Relaxed structures: AlTe

In AlTe, every Te atom was replaced by S or Se. Each began in the structure of AlTe, and the atoms and the lattice relaxed within its symmetry.

AlTe (R-3m), relaxed in LDA (GPAW):
{"group": "R-3m", "cell": {"a": 4.038, "c": 25.181}, "sites": [["Al", "6c", 0, 0, 0.0502], ["Te", "6c", 0, 0, 0.2326]]}

AlTe (R-3m), relaxed in r2SCAN+rVV10 (VASP):
{"group": "R-3m", "cell": {"a": 4.097, "c": 25.937}, "sites": [["Al", "6c", 0, 0, 0.0491], ["Te", "6c", 0, 0, 0.2357]]}

AlTe (R-3m), relaxed in HSE06+D3(BJ) (VASP):
{"group": "R-3m", "cell": {"a": 4.033, "c": 25.063}, "sites": [["Al", "6c", 0, 0, 0.0503], ["Te", "6c", 0, 0, 0.2328]]}

AlTe (R-3m), relaxed in vdW-DF2 (SIESTA):
{"group": "R-3m", "cell": {"a": 4.268, "c": 26.418}, "sites": [["Al", "6c", 0, 0, 0.049], ["Te", "6c", 0, 0, 0.236]]}

AlS (R-3m), relaxed in r2SCAN+D3(BJ) (VASP):
{"group": "R-3m", "cell": {"a": 3.563, "c": 23.672}, "sites": [["Al", "6c", 0, 0, 0.0544], ["S", "6c", 0, 0, 0.235]]}

AlS (R-3m), relaxed in rev-vdW-DF2 (Quantum ESPRESSO):
{"group": "R-3m", "cell": {"a": 3.585, "c": 23.666}, "sites": [["Al", "6c", 0, 0, 0.0545], ["S", "6c", 0, 0, 0.2339]]}

AlS (R-3m), relaxed in LDA (GPAW):
{"group": "R-3m", "cell": {"a": 3.529, "c": 23.269}, "sites": [["Al", "6c", 0, 0, 0.0551], ["S", "6c", 0, 0, 0.2324]]}

AlS (R-3m), relaxed in HSE06+D3(BJ) (VASP):
{"group": "R-3m", "cell": {"a": 3.53, "c": 23.22}, "sites": [["Al", "6c", 0, 0, 0.0551], ["S", "6c", 0, 0, 0.233]]}

AlS (R-3m), relaxed in vdW-DF2 (SIESTA):
{"group": "R-3m", "cell": {"a": 3.717, "c": 23.938}, "sites": [["Al", "6c", 0, 0, 0.0545], ["S", "6c", 0, 0, 0.2351]]}

AlSe (R-3m), relaxed in rev-vdW-DF2 (Quantum ESPRESSO):
{"group": "R-3m", "cell": {"a": 3.777, "c": 24.564}, "sites": [["Al", "6c", 0, 0, 0.0522], ["Se", "6c", 0, 0, 0.2338]]}

AlSe (R-3m), relaxed in vdW-DF2 (SIESTA):
{"group": "R-3m", "cell": {"a": 3.926, "c": 25.008}, "sites": [["Al", "6c", 0, 0, 0.0518], ["Se", "6c", 0, 0, 0.2359]]}

AlSe (R-3m), held on the lattice of AlTe, relaxed in r2SCAN+D3(BJ) (VASP):
{"group": "R-3m", "cell": {"a": 4.092, "c": 25.931}, "sites": [["Al", "6c", 0, 0, 0.0491], ["Se", "6c", 0, 0, 0.2467]]}

AlSe (R-3m), held on the lattice of AlTe, relaxed in rev-vdW-DF2 (Quantum ESPRESSO):
{"group": "R-3m", "cell": {"a": 4.11, "c": 25.826}, "sites": [["Al", "6c", 0, 0, 0.0496], ["Se", "6c", 0, 0, 0.2448]]}

AlSe (R-3m), held on the lattice of AlTe, relaxed in LDA (GPAW):
{"group": "R-3m", "cell": {"a": 4.038, "c": 25.181}, "sites": [["Al", "6c", 0, 0, 0.0504], ["Se", "6c", 0, 0, 0.2435]]}

AlSe (R-3m), held on the lattice of AlTe, relaxed in HSE06+D3(BJ) (VASP):
{"group": "R-3m", "cell": {"a": 4.033, "c": 25.057}, "sites": [["Al", "6c", 0, 0, 0.0507], ["Se", "6c", 0, 0, 0.2429]]}

AlSe (R-3m), held on the lattice of AlTe, relaxed in vdW-DF2 (SIESTA):
{"group": "R-3m", "cell": {"a": 4.268, "c": 26.418}, "sites": [["Al", "6c", 0, 0, 0.0495], ["Se", "6c", 0, 0, 0.2456]]}
